Relaxed structures: HfTiO4

Films of HfTiO4 with (010) faces were cut to different thicknesses. Each has the bulk's composition, and bare surfaces. Indices refer to the conventional cell of the ordered crystal (Pc). The in-plane lattice was held at the bulk's, and all atoms relaxed.

HfTiO4 (Pc), relaxed in PBEsol (VASP):
{"group": "Pc", "cell": {"a": 4.841, "b": 5.268, "c": 4.976, "beta": 95.2}, "sites": [["Hf", "2a", 0.2724, 0.2752, 0.7237], ["O", "2a", 0.03, 0.3921, 0.3747], ["O", "2a", 0.4873, 0.0581, 0.4555], ["O", "2a", 0.4987, 0.4259, 0.0563], ["O", "2a", 0.9553, 0.1073, 0.9053], ["Ti", "2a", 0.7563, 0.1901, 0.2105]]}
